Monoclinic B6P5As from first principles

The starting structure is that of BP (F-43m), with 1/6 of the P replaced by As in one ordered arrangement.

How was it computed?
VASP relaxed the cell in r2SCAN, with PBE PAW potentials (B, P, As), a 520 eV cutoff, Gaussian smearing of 0.02 eV. A copy was also relaxed with PBEsol (VASP).

Computing times, on virtual CPUs of a shared AMD EPYC server
Method | k-points | One run
r2SCAN (VASP) | 9×9×3 | not given
r2SCAN (GPAW) | 9×9×3 | 4.8 min on 8 CPUs
PBEsol (VASP) | 9×9×3 | not given
r2SCAN+rVV10 (VASP) | 9×9×3 | not given
One run is the wall time to compute the 12-atom cell from scratch, at fixed geometry with those k-points, plus any analysis of its bands, orbitals and charges, which differs between methods.

The formation energy's elemental references include orthorhombic P. The hardness isn't simulated, but is estimated as 0.151 times the shear modulus, by Teter's empirical rule. In tests on known covalent crystals, that was typically within 20% of the measured hardness, and at times 50% off. It leaves out the hardening of real samples by alloying, dopants and other defects.

Where are the atoms?
data_B6P5As
_symmetry_space_group_name_H-M 'Cm'
_symmetry_Int_Tables_number 8
_cell_length_a 10.726
_cell_length_b 3.234
_cell_length_c 9.15
_cell_angle_alpha 90
_cell_angle_beta 115.24
_cell_angle_gamma 90
loop_
_atom_site_label
_atom_site_fract_x
_atom_site_fract_y
_atom_site_fract_z
B1 0.9994 0 0.0002
B2 0.3343 0 0.6764
B3 0.0069 0 0.4985
B4 0.6617 0 0.3248
B5 0.3324 0 0.166
B6 0.6653 0 0.8342
P1 0.5008 0 0.3724
P2 0.8328 0 0.0417
P3 0.5003 0 0.8778
P4 0.1672 0 0.7107
P5 0.1651 0 0.205
As1 0.8338 0 0.5423

What is known of its stability?
At 0 K, the machine-learned potential PET-MAD-S 1.6+D3(BJ) finds no imaginary vibration in a supercell of 48 atoms.

What does the calculation predict?
Property | r2SCAN | PBEsol
Formation energy (eV/atom) | −0.422 | −0.361
Bulk modulus (GPa) | n/a | 164
Vickers hardness estimate (GPa) | n/a | 23.7
Shear modulus (GPa) | n/a | 157